Relaxed structures: Ti2Se3

Biaxial strain was applied to Ti2Se3 in the (0001) plane. Positive strain is tensile. The atoms and the rest of the lattice relaxed, so that the only stress is the imposed one.

Ti2Se3 (R-3c), relaxed in OFR2 (VASP):
{"group": "R-3c", "cell": {"a": 6.312, "c": 17.508}, "sites": [["Se", "18e", 0, 0.3359, 0.75], ["Ti", "12c", 0, 0, 0.169]]}

Ti2Se3 (R-3c), relaxed in HISS (our DFT code):
{"group": "R-3c", "cell": {"a": 6.471, "c": 17.331}, "sites": [["Se", "18e", 0, 0.3291, 0.25], ["Ti", "12c", 0, 0, 0.174]]}

Ti2Se3 (R-3c), relaxed in LDA (CP2K):
{"group": "R-3c", "cell": {"a": 6.194, "c": 17.427}, "sites": [["Se", "18e", 0, 0.3388, 0.25], ["Ti", "12c", 0, 0, 0.1685]]}

Ti2Se3 (R-3c), -0.5% biaxial strain in the (0001) plane, relaxed in r2SCAN (our DFT code):
{"group": "R-3c", "cell": {"a": 6.363, "c": 17.626}, "sites": [["Se", "18e", 0, 0.3339, 0.75], ["Ti", "12c", 0, 0, 0.17]]}

Ti2Se3 (R-3c), -0.5% biaxial strain in the (0001) plane, relaxed in PBEsol (our DFT code):
{"group": "R-3c", "cell": {"a": 6.212, "c": 17.648}, "sites": [["Se", "18e", 0, 0.339, 0.25], ["Ti", "12c", 0, 0, 0.1689]]}

Ti2Se3 (R-3c), -0.5% biaxial strain in the (0001) plane, relaxed in OFR2 (VASP):
{"group": "R-3c", "cell": {"a": 6.28, "c": 17.586}, "sites": [["Se", "18e", 0, 0.3367, 0.75], ["Ti", "12c", 0, 0, 0.1691]]}

Ti2Se3 (R-3c), -0.5% biaxial strain in the (0001) plane, relaxed in HSE06 (our DFT code):
{"group": "R-3c", "cell": {"a": 6.408, "c": 17.496}, "sites": [["Se", "18e", 0, 0.3321, 0.75], ["Ti", "12c", 0, 0, 0.1736]]}

Ti2Se3 (R-3c), +0.5% biaxial strain in the (0001) plane, relaxed in r2SCAN (our DFT code):
{"group": "R-3c", "cell": {"a": 6.427, "c": 17.489}, "sites": [["Se", "18e", 0, 0.3323, 0.25], ["Ti", "12c", 0, 0, 0.1702]]}

Ti2Se3 (R-3c), +0.5% biaxial strain in the (0001) plane, relaxed in PBEsol (our DFT code):
{"group": "R-3c", "cell": {"a": 6.274, "c": 17.488}, "sites": [["Se", "18e", 0, 0.3375, 0.75], ["Ti", "12c", 0, 0, 0.1685]]}

Ti2Se3 (R-3c), +0.5% biaxial strain in the (0001) plane, relaxed in OFR2 (VASP):
{"group": "R-3c", "cell": {"a": 6.344, "c": 17.43}, "sites": [["Se", "18e", 0, 0.3352, 0.75], ["Ti", "12c", 0, 0, 0.169]]}

Ti2Se3 (R-3c), +0.5% biaxial strain in the (0001) plane, relaxed in HSE06 (our DFT code):
{"group": "R-3c", "cell": {"a": 6.472, "c": 17.377}, "sites": [["Se", "18e", 0, 0.33, 0.25], ["Ti", "12c", 0, 0, 0.1733]]}

Ti2Se3 (R-3c), +1% biaxial strain in the (0001) plane, relaxed in r2SCAN (our DFT code):
{"group": "R-3c", "cell": {"a": 6.459, "c": 17.423}, "sites": [["Se", "18e", 0, 0.3314, 0.75], ["Ti", "12c", 0, 0, 0.1703]]}

Ti2Se3 (R-3c), +1% biaxial strain in the (0001) plane, relaxed in PBEsol (our DFT code):
{"group": "R-3c", "cell": {"a": 6.306, "c": 17.41}, "sites": [["Se", "18e", 0, 0.3367, 0.75], ["Ti", "12c", 0, 0, 0.1683]]}

Ti2Se3 (R-3c), +1% biaxial strain in the (0001) plane, relaxed in OFR2 (VASP):
{"group": "R-3c", "cell": {"a": 6.375, "c": 17.353}, "sites": [["Se", "18e", 0, 0.3344, 0.25], ["Ti", "12c", 0, 0, 0.1689]]}

Ti2Se3 (R-3c), +1% biaxial strain in the (0001) plane, relaxed in HSE06 (our DFT code):
{"group": "R-3c", "cell": {"a": 6.504, "c": 17.318}, "sites": [["Se", "18e", 0, 0.329, 0.75], ["Ti", "12c", 0, 0, 0.1731]]}

Ti2Se3 (R-3c), +1% biaxial strain in the (0001) plane, relaxed in HISS (our DFT code):
{"group": "R-3c", "cell": {"a": 6.536, "c": 17.212}, "sites": [["Se", "18e", 0, 0.3268, 0.75], ["Ti", "12c", 0, 0, 0.1737]]}

Ti2Se3 (R-3c), +1% biaxial strain in the (0001) plane, relaxed in LDA (CP2K):
{"group": "R-3c", "cell": {"a": 6.257, "c": 17.267}, "sites": [["Se", "18e", 0, 0.3373, 0.75], ["Ti", "12c", 0, 0, 0.1681]]}

Ti2Se3 (R-3c), +1% biaxial strain in the (0001) plane, other dimensions held, relaxed in r2SCAN (our DFT code):
{"group": "R-3c", "cell": {"a": 6.459, "c": 17.557}, "sites": [["Se", "18e", 0, 0.3312, 0.75], ["Ti", "12c", 0, 0, 0.1708]]}

Ti2Se3 (R-3c), +1% biaxial strain in the (0001) plane, other dimensions held, relaxed in PBEsol (our DFT code):
{"group": "R-3c", "cell": {"a": 6.306, "c": 17.568}, "sites": [["Se", "18e", 0, 0.3363, 0.75], ["Ti", "12c", 0, 0, 0.1685]]}

Ti2Se3 (R-3c), +1% biaxial strain in the (0001) plane, other dimensions held, relaxed in OFR2 (VASP):
{"group": "R-3c", "cell": {"a": 6.375, "c": 17.506}, "sites": [["Se", "18e", 0, 0.3341, 0.25], ["Ti", "12c", 0, 0, 0.1692]]}

Ti2Se3 (R-3c), +1% biaxial strain in the (0001) plane, other dimensions held, relaxed in HSE06 (our DFT code):
{"group": "R-3c", "cell": {"a": 6.504, "c": 17.43}, "sites": [["Se", "18e", 0, 0.3288, 0.75], ["Ti", "12c", 0, 0, 0.1735]]}
